Relaxed structures: Pb2SnTiO6

One point defect at a time was put into Pb2SnTiO6: O vacancy (next to 2 Sn); Sn-on-Pb antisite. The perfect cell has 30 atoms. Its lattice was held, and the atoms relaxed.

Pb2SnTiO6 (Pm), relaxed in PBE (VASP):
{"group": "Pm", "cell": {"a": 3.875, "b": 7.747, "c": 4.959, "beta": 90.0}, "sites": [["O", "1a", 0, 0, 0.4427], ["O", "1a", 0.5001, 0, 0.9041], ["O", "1b", 0.5001, 0.5, 0.9638], ["O", "1b", 0, 0.5, 0.4263], ["O", "2c", 0.5, 0.2454, 0.4362], ["Pb", "2c", 0.9999, 0.2489, 0.1144], ["Sn", "1b", 0.5, 0.5, 0.5675], ["Ti", "1a", 0.5, 0, 0.5541]]}

A neutral O vacancy (next to 2 Sn) in Pb2SnTiO6 (Pm), 30-atom cell, relaxed in PBE (VASP):
29
Lattice="-4.959 -3.8746 -0.0112 0.0175 0 -7.7467 4.959 -7.7492 0.0112" pbc="T T T"
Pb 0.69 -3.831 -7.711
Pb 0.573 -7.781 -7.644
O -0.182 -9.713 -5.795
O 2.178 -7.825 -5.79
O -0.096 -5.9 -5.795
Sn 2.802 -5.826 -5.788
Sn -2.077 -5.588 -5.799
O 2.246 -3.804 -5.789
Sn -2.111 -2.149 -5.799
O -0.141 -1.805 -5.795
Pb 0.565 -7.781 -3.942
Pb 0.682 -3.831 -3.875
O 2.129 -9.758 -3.813
O 2.17 -5.821 -3.814
O -2.784 -5.732 -3.824
Pb -4.513 -3.901 -3.769
O -0.5 -9.835 -1.922
O 2.171 -7.778 -1.916
Ti 2.719 -5.856 -1.915
Ti -2.178 -5.763 -1.926
O -0.45 -5.723 -1.922
O -2.833 -3.869 -1.928
O 2.251 -3.852 -1.916
Ti -2.258 -1.944 -1.926
O -0.501 -1.856 -1.922
Pb -4.522 -3.901 -0.094
O 2.12 -9.758 -0.02
O 2.161 -5.821 -0.019
O -2.793 -5.732 -0.031

A neutral Sn-on-Pb antisite in Pb2SnTiO6 (Pm), 30-atom cell, relaxed in PBE (VASP):
30
Lattice="-4.959 -3.8746 -0.0112 0.0175 0 -7.7467 4.959 -7.7492 0.0112" pbc="T T T"
Pb 0.608 -7.735 -7.732
Pb 0.553 -3.909 -7.726
O 2.194 -7.745 -5.793
Sn -2.176 -5.813 -5.797
O -0.208 -5.802 -5.822
Sn 2.879 -5.799 -5.798
O -2.903 -3.879 -5.841
O 2.111 -3.876 -5.805
Sn -2.132 -1.95 -5.792
O -0.13 -9.483 -5.708
O -0.183 -2.138 -5.675
Pb 0.558 -7.761 -3.885
Pb 0.526 -3.874 -3.884
O 2.149 -9.711 -3.816
O -2.79 -5.789 -3.822
O 2.225 -5.806 -3.818
Pb -4.42 -3.874 -3.815
O -0.434 -9.625 -1.984
O -0.481 -2.001 -2.007
Ti -2.209 -1.904 -1.951
O 2.276 -7.758 -1.901
Ti -2.236 -5.855 -1.928
O -0.505 -5.807 -1.876
Ti 2.792 -5.801 -1.938
O -2.874 -3.874 -1.894
O 2.234 -3.867 -1.888
Sn -4.2 -3.86 -0.054
O 2.149 -9.755 -0.009
O -2.871 -5.751 -0.023
O 2.184 -5.804 -0.016
